Relaxed structures: CaAg4Bi2

Films of CaAg4Bi2 with (10-10) faces were cut to different thicknesses. Each has the bulk's composition, and bare surfaces. Indices refer to the conventional cell of the ordered crystal (R-3m). The in-plane lattice was held at the bulk's, and all atoms relaxed.

The (10-10) surface of CaAg4Bi2 (R-3m), 4.2 Å film, relaxed in PBE:
21
Lattice="24.467 0 0 0 4.8597 0 0 0 15.8066" pbc="T T F"
Bi 15.306 2.43 5.569
Ag 20.707 2.43 6.163
Bi 2.061 2.43 6.306
Ag 13.773 0 6.37
Ag 4.979 2.43 6.861
Ag 12.508 2.43 6.862
Ag 17.908 2.43 7.157
Bi 21.347 0 7.643
Ag 1.882 0 7.732
Ca 23.677 2.43 7.672
Ca 16.311 0 7.903
Ag 6.274 0 8.075
Ca 8.945 2.43 8.134
Bi 11.276 0 8.164
Ag 14.714 2.43 8.649
Ag 3.177 2.43 8.945
Ag 20.115 2.43 8.944
Ag 18.849 0 9.437
Bi 6.095 2.43 9.5
Ag 11.916 2.43 9.643
Bi 17.317 2.43 10.238

The (10-10) surface of CaAg4Bi2 (R-3m), 5.6 Å film, relaxed in PBE:
28
Lattice="24.467 0 0 0 4.8597 0 0 0 17.2099" pbc="T T F"
Bi 14.57 2.43 5.739
Ag 11.741 2.43 6.378
Bi 1.776 2.43 6.536
Ag 13.291 0 6.561
Bi 9.979 0 6.938
Bi 24.14 0 6.931
Ag 19.897 0 7.072
Ca 7.699 2.43 7.229
Ag 21.496 2.43 7.405
Ca 16.321 0 7.655
Ag 4.223 2.43 8.074
Ag 5.727 0 8.233
Ag 18.716 2.43 8.187
Ag 2.426 0 8.51
Ag 13.885 2.43 8.7
Ag 22.062 0 9.022
Ag 10.585 2.43 8.977
Ag 12.089 0 9.136
Ca 24.457 2.43 9.554
Ag 19.282 0 9.805
Ca 8.612 0 9.981
Ag 20.881 2.43 10.138
Bi 6.332 2.43 10.271
Bi 16.639 2.43 10.279
Ag 3.02 2.43 10.649
Bi 14.536 0 10.674
Ag 4.57 0 10.832
Bi 1.741 0 11.471

The (10-10) surface of CaAg4Bi2 (R-3m), 7.0 Å film, relaxed in PBE:
35
Lattice="24.467 0 0 0 4.8597 0 0 0 18.6132" pbc="T T F"
Bi 13.356 2.43 5.479
Ag 20.104 2.43 6.025
Ag 22.998 2.43 5.999
Ag 12.219 0 6.57
Ca 15.382 0 6.691
Ag 21.433 0 6.735
Bi 24.366 0 6.864
Bi 2.854 2.43 7.342
Bi 17.598 2.43 7.395
Ag 11.188 2.43 7.488
Ca 7.98 2.43 7.874
Ag 14.06 2.43 8.292
Ag 21.599 2.43 8.341
Bi 9.835 0 8.574
Ag 5.211 2.43 8.854
Ag 2.102 0 8.987
Ag 17.713 0 9.007
Ca 0 2.43 9.307
Ag 6.754 0 9.607
Ag 22.365 0 9.626
Ag 19.256 2.43 9.759
Bi 14.632 0 10.039
Ag 2.868 2.43 10.272
Ag 10.406 2.43 10.321
Ca 16.487 2.43 10.739
Ag 13.279 2.43 11.125
Bi 6.869 2.43 11.218
Bi 21.613 2.43 11.271
Bi 0.101 0 11.749
Ag 3.034 0 11.878
Ca 9.085 0 11.923
Ag 12.248 0 12.043
Ag 1.469 2.43 12.614
Ag 4.363 2.43 12.588
Bi 11.111 2.43 13.134
